Relaxed structures: Ti2O

Shear strain was applied to Ti2O between [0001] and [1-100]. The strain is the decrease of the right angle between them, in hundredths of a radian. Only the atoms relaxed in the strained cells.

Ti2O (P-3m1), relaxed in TM (VASP):
{"group": "P-3m1", "cell": {"a": 2.964, "c": 4.811}, "sites": [["O", "1a", 0, 0, 0], ["Ti", "2d", "1/3", "2/3", 0.2678]]}

Ti2O (P-3m1), +2.25% shear strain between [0001] and [1-100], relaxed in r2SCAN (VASP):
{"group": "C2/m", "cell": {"a": 5.122, "b": 2.957, "c": 4.82, "beta": 91.29}, "sites": [["O", "2a", 0, 0, 0], ["Ti", "4i", 0.1684, 0.5, 0.2693]]}

Ti2O (P-3m1), +2.25% shear strain between [0001] and [1-100], relaxed in PBEsol (VASP):
{"group": "C2/m", "cell": {"a": 5.116, "b": 2.953, "c": 4.729, "beta": 91.29}, "sites": [["O", "2a", 0, 0, 0], ["Ti", "4i", 0.1689, 0.5, 0.2634]]}

Ti2O (P-3m1), +2.25% shear strain between [0001] and [1-100], relaxed in TM (VASP):
{"group": "C2/m", "cell": {"a": 5.133, "b": 2.963, "c": 4.815, "beta": 91.29}, "sites": [["O", "2a", 0, 0, 0], ["Ti", "4i", 0.1685, 0.5, 0.2679]]}

Ti2O (P-3m1), +2.25% shear strain between [0001] and [1-100], relaxed in LDA (SIESTA):
{"group": "C2/m", "cell": {"a": 5.077, "b": 2.931, "c": 4.688, "beta": 91.29}, "sites": [["O", "2a", 0, 0, 0], ["Ti", "4i", 0.17, 0.5, 0.2626]]}

Ti2O (P-3m1), +4.5% shear strain between [0001] and [1-100], relaxed in r2SCAN (VASP):
{"group": "C2/m", "cell": {"a": 5.123, "b": 2.957, "c": 4.821, "beta": 92.58}, "sites": [["O", "2a", 0, 0, 0], ["Ti", "4i", 0.1707, 0.5, 0.2691]]}

Ti2O (P-3m1), +4.5% shear strain between [0001] and [1-100], relaxed in PBEsol (VASP):
{"group": "C2/m", "cell": {"a": 5.117, "b": 2.953, "c": 4.73, "beta": 92.58}, "sites": [["O", "2a", 0, 0, 0], ["Ti", "4i", 0.1724, 0.5, 0.2632]]}

Ti2O (P-3m1), +4.5% shear strain between [0001] and [1-100], relaxed in TM (VASP):
{"group": "C2/m", "cell": {"a": 5.134, "b": 2.963, "c": 4.815, "beta": 92.58}, "sites": [["O", "2a", 0, 0, 0], ["Ti", "4i", 0.1708, 0.5, 0.2677]]}

Ti2O (P-3m1), +4.5% shear strain between [0001] and [1-100], relaxed in LDA (SIESTA):
{"group": "C2/m", "cell": {"a": 5.078, "b": 2.931, "c": 4.689, "beta": 92.58}, "sites": [["O", "2a", 0, 0, 0], ["Ti", "4i", 0.1746, 0.5, 0.2621]]}

Ti2O (P-3m1), +6.75% shear strain between [0001] and [1-100], relaxed in r2SCAN (VASP):
{"group": "C2/m", "cell": {"a": 5.125, "b": 2.957, "c": 4.823, "beta": 93.87}, "sites": [["O", "2a", 0, 0, 0], ["Ti", "4i", 0.1738, 0.5, 0.2688]]}

Ti2O (P-3m1), +6.75% shear strain between [0001] and [1-100], relaxed in PBEsol (VASP):
{"group": "C2/m", "cell": {"a": 5.118, "b": 2.953, "c": 4.731, "beta": 93.87}, "sites": [["O", "2a", 0, 0, 0], ["Ti", "4i", 0.1783, 0.5, 0.2623]]}

Ti2O (P-3m1), +6.75% shear strain between [0001] and [1-100], relaxed in TM (VASP):
{"group": "C2/m", "cell": {"a": 5.135, "b": 2.963, "c": 4.817, "beta": 93.87}, "sites": [["O", "2a", 0, 0, 0], ["Ti", "4i", 0.1748, 0.5, 0.2674]]}

Ti2O (P-3m1), +6.75% shear strain between [0001] and [1-100], relaxed in LDA (SIESTA):
{"group": "C2/m", "cell": {"a": 5.08, "b": 2.931, "c": 4.69, "beta": 93.87}, "sites": [["O", "2a", 0, 0, 0], ["Ti", "4i", 0.1821, 0.5, 0.2613]]}
